Relaxed structures: CS2

In CS2 at 2 GPa, every S atom was replaced by Se or Te. Each began in the structure of CS2, and the atoms and the lattice relaxed at 2 GPa within its symmetry.

CS2 (P42/mnm), at 2 GPa, relaxed in LDA (SIESTA):
{"group": "P4_2/mnm", "cell": {"a": 4.675, "c": 5.25}, "sites": [["C", "2a", 0, 0, 0], ["S", "4f", 0.2373, 0.2373, 0]]}

CSe2 (P42/mnm), at 2 GPa, relaxed in LDA (SIESTA):
{"group": "P4_2/mnm", "cell": {"a": 4.981, "c": 5.358}, "sites": [["C", "2a", 0, 0, 0], ["Se", "4f", 0.2431, 0.2431, 0]]}

CTe2 (P42/mnm), at 2 GPa, relaxed in r2SCAN+rVV10 (our DFT code):
{"group": "P4_2/mnm", "cell": {"a": 5.503, "c": 5.917}, "sites": [["C", "2a", 0, 0, 0], ["Te", "4f", 0.2438, 0.2438, 0]]}

CTe2 (P42/mnm), at 2 GPa, relaxed in rVV10 (our DFT code):
{"group": "P4_2/mnm", "cell": {"a": 5.558, "c": 5.855}, "sites": [["C", "2a", 0, 0, 0], ["Te", "4f", 0.2444, 0.2444, 0]]}

CTe2 (P42/mnm), at 2 GPa, relaxed in LDA (SIESTA):
{"group": "P4_2/mnm", "cell": {"a": 5.409, "c": 5.414}, "sites": [["C", "2a", 0, 0, 0], ["Te", "4f", 0.2484, 0.7516, 0.5]]}
